Computed properties of YIn3AlN5 (Imm2)

This crystal was built from ScIn3AlN5 (Imm2; itself made from InN by substitution) by replacing Sc by Y.

HSE06: hybrid DFT (our DFT code), gave the structure
r2SCAN: meta-GGA DFT (our DFT code), relaxed for itself
SevenNet-l3i5: machine-learned potential, relaxed for itself

Computing times, on virtual CPUs of a shared AMD EPYC server
Method | k-points | One run
HSE06 (our DFT code) | 6×6×6 | 1.6 min on 4 CPUs
r2SCAN (our DFT code) | 7×7×7 | 1.7 min on 1 CPU
mBJ (VASP) | 7×7×7 | not given
mTASK (VASP) | 7×7×7 | not given
DD-PBE0 (our DFT code) | 4×4×4 | 79 s on 1 CPU
SevenNet-l3i5 | n/a | under 1 s on 1 CPU
One run is the wall time to compute the 10-atom cell from scratch, at fixed geometry with those k-points, plus any analysis of its bands, orbitals and charges, which differs between methods. One run of DD-PBE0 (our DFT code) leaves out the run for its permittivity. Semilocal runs correct the energies, forces and stresses of HSE06 (our DFT code) for a coarse k-mesh, and a single run's time leaves them out.

{"space_group": "Imm2 (No. 44)", "abc_angstrom": [3.487, 3.487, 24.347], "angles": [90, 90, 90], "sites": [["N", "2b", 0, 0.5, 0.3524], ["N", "2b", 0.5, 0, 0.2477], ["N", "2b", 0, 0.5, 0.144], ["N", "2b", 0.5, 0, 0.0401], ["N", "2b", 0.5, 0, 0.4659], ["Al", "2a", 0, 0, 0.0037], ["Y", "2a", 0, 0, 0.4088], ["In", "2a", 0, 0, 0.7996], ["In", "2a", 0, 0, 0.1958], ["In", "2a", 0, 0, 0.592]]}

Band gap (eV): HSE06 gives 1.32, r2SCAN gives 0.68
Formation energy (eV/atom): HSE06 gives −0.470, r2SCAN gives −0.624, SevenNet-l3i5 gives −0.465
Volume per atom (Å³): HSE06 gives 14.80, r2SCAN gives 14.91, SevenNet-l3i5 gives 15.30
Bulk modulus (GPa): HSE06 gives 147, r2SCAN gives 144, SevenNet-l3i5 gives 131
Harmonic-mean electron mass (m_e): HSE06 gives 0.161, r2SCAN gives 0.130

In HSE06 the gap is indirect. PBEsol in our DFT code disagrees on the band gap, giving 0.35 eV.

At 0 K, PBEsol in our DFT code finds no imaginary vibration at the zone centre.